Crystal record: Pd2NiIn (P4/mmm)

This crystal was built from Pd2AuIn (P4/mmm) by replacing Au by Ni.

Our DFT code relaxed the cell in r2SCAN, with our DFT code's soft PAW datasets, plane waves to 500 eV, Gaussian smearing of 0.1 eV. A copy was also relaxed with the hybrid HSE06 (our DFT code), PBEsol (our DFT code) and the machine-learned potential MACE-MPA-0.

Computing times, on virtual CPUs of a shared AMD EPYC server
Method | k-points | One run
r2SCAN (our DFT code) | 9×9×9 | 43 s on 1 CPU
r2SCAN (VASP) | 9×9×9 | not given
PBEsol (our DFT code) | 9×9×9 | 35 s on 1 CPU
r2SCAN+SOC (VASP) | 9×9×9 | not given
MS1 (VASP) | 9×9×9 | not given
r2SCAN+rVV10 (our DFT code) | 9×9×9 | 28 s on 1 CPU
HSE06 (our DFT code) | 7×7×7 | 33 s on 4 CPUs
MACE-MPA-0 | n/a | under 1 s on 1 CPU
PBEsol+DMFT (w2dynamics) | 14×14×14 | not given
One run is the wall time to compute the 4-atom cell from scratch, at fixed geometry with those k-points, plus any analysis of its bands, orbitals and charges, which differs between methods. DMFT's k-points and times are for primitive cells, which can have fewer atoms, and one run covers its bands and all the iterations of its loop.

r2SCAN tends to overstate a metal's moments. HSE06 tends to make a metal's bands too wide and its moments too large, so a GGA is often nearer to measurement. The density of states is a broadened average over interpolated bands, and can be 20% or more from the value at the Fermi level itself. Bulk Pd2NiIn was computed with parallel spins. At its relaxed geometry under PBEsol, one antiparallel start ends within 15 meV per magnetic atom, so the true order is left open. That test may not hold for r2SCAN, which finds much larger moments.

The crystal is tetragonal (P4/mmm). Its primitive cell in extended XYZ format, in Å:
4
Lattice="3.9915 0 0 0 3.9915 0 0 0 3.7651" pbc="T T T"
Pd 0 1.996 1.883
Pd 1.996 0 1.883
In 1.996 1.996 0
Ni 0 0 0

Property | Method and value
Formation energy (eV/atom) | r2SCAN gives −0.312, HSE06 gives −0.469, PBEsol gives −0.299, MACE-MPA-0 gives −0.301
Spin moment per atom (μB) | r2SCAN gives 0.18, HSE06 gives 0.30, PBEsol gives 0.13
Volume per atom (Å³) | r2SCAN gives 15.00, HSE06 gives 15.33, PBEsol gives 14.69, MACE-MPA-0 gives 15.47
Bulk modulus (GPa) | r2SCAN gives 161, HSE06 gives 145, PBEsol gives 172, MACE-MPA-0 gives 129
Density of states at E_F (states/eV per atom) | r2SCAN gives 0.70, HSE06 gives 0.47, PBEsol gives 0.94
Shear modulus (GPa) | r2SCAN gives 57, HSE06 gives 56, PBEsol gives 58, MACE-MPA-0 gives 53

It has no band gap in r2SCAN, and the states at the Fermi level are mainly Ni d and Pd d. It has none in HSE06 either. Dynamical mean-field theory (PBEsol+DMFT in w2dynamics; U = 8.5 eV and J = 0.93 eV on Ni d; U = 5.1 eV and J = 0.7 eV on Pd d) describes the paramagnet at 600 K. Such results depend on U and J. The paramagnet is a Fermi liquid. It has a mass enhancement of 5.1 and unscreened d moments of up to 0.7 μB.

At 0 K, PBEsol finds no imaginary vibration at the zone centre.